Computed properties of CsAcTe2 (R-3m)

The starting structure is a calculated one from the Alexandria database (agm003614057).

Our DFT code relaxed the cell in HSE06, with our DFT code's soft PAW datasets, plane waves to 590 eV, Gaussian smearing of 0.02 eV. That geometry also served for r2SCAN+D4+SOC (our DFT code) and the hybrid HISS+SOC (our DFT code). A copy was also relaxed with r2SCAN (our DFT code).

Computing times, on virtual CPUs of a shared AMD EPYC server
Method | k-points | One run
HSE06 (our DFT code) | 7×7×7 | 2.3 min on 12 CPUs
HSE06 (VASP) | 3×3×3 | not given
r2SCAN (our DFT code) | 7×7×7 | 72 s on 1 CPU
MS-PBEl (VASP) | 7×7×7 | not given
r2SCAN+D4+SOC (our DFT code) | 7×7×7 | 1.9 min on 2 CPUs
HISS+SOC (our DFT code) | 3×3×3 | 11 min on 4 CPUs
One run is the wall time to compute the 4-atom cell from scratch, at fixed geometry with those k-points, plus any analysis of its bands, orbitals and charges, which differs between methods. Semilocal runs correct the energies, forces and stresses of HSE06 (VASP) and HISS+SOC (our DFT code) for a coarse k-mesh, and a single run's time leaves them out.

HISS is a doubly range-separated hybrid on PBE, with exact exchange only at middle range.

Trigonal, R-3m (No. 166, hexagonal axes), with a = 4.898 Å, c = 26.822 Å
Te 6c (0, 0, 0.2340)
Cs 3a (0, 0, 0)
Ac 3b (0, 0, 1/2)

Cs has 6 Te at 3.89 Å; Ac has 6 Te at 3.35 Å.

At 0 K, PBEsol in our DFT code finds no imaginary vibration at the zone centre.

Property | HSE06 | r2SCAN | r2SCAN+D4+SOC | HISS+SOC
Band gap (eV) | 2.56 | 2.24 | 1.96 | 2.43
Formation energy (eV/atom) | −1.734 | −1.799 | n/a | n/a
Volume per atom (Å³) | 46.43 | 46.72 | n/a | n/a
Harmonic-mean electron mass (m_e) | n/a | 0.495 | 0.490 | 0.463
Harmonic-mean hole mass (m_e) | n/a | 0.54 | 0.48 | 0.43

In HSE06 the gap is indirect; the valence edge is mainly Te p.